Relaxed structures: Al2Cd

One point defect at a time was put into Al2Cd: Cd vacancy; Al-on-Cd antisite. The perfect cell has 27 atoms. Its lattice was held, and the atoms relaxed.

Al2Cd (I4/mmm), relaxed in PBE (GPAW):
{"group": "I4/mmm", "cell": {"a": 3.034, "c": 12.304}, "sites": [["Al", "4e", 0, 0, 0.1736], ["Cd", "2b", 0, 0, 0.5]]}

A neutral Cd vacancy in Al2Cd (I4/mmm), 27-atom cell, relaxed in PBE (GPAW):
{"group": "I4/mmm", "cell": {"a": 9.102, "c": 12.304}, "sites": [["Al", "4e", 0, 0, 0.3306], ["Al", "16m", 0.1643, 0.1643, 0.179], ["Al", "16n", 0, 0.3393, 0.3312], ["Cd", "8h", 0.1692, 0.1692, 0.5], ["Cd", "8i", 0, 0.3036, 0]]}

A neutral Al-on-Cd antisite in Al2Cd (I4/mmm), 27-atom cell, relaxed in PBE (GPAW):
{"group": "I4/mmm", "cell": {"a": 9.102, "c": 12.304}, "sites": [["Al", "2a", 0, 0, 0], ["Al", "4e", 0, 0, 0.3251], ["Al", "16m", 0.1643, 0.1643, 0.1706], ["Al", "16n", 0, 0.3318, 0.3247], ["Cd", "8h", 0.1671, 0.1671, 0.5], ["Cd", "8i", 0, 0.3319, 0]]}
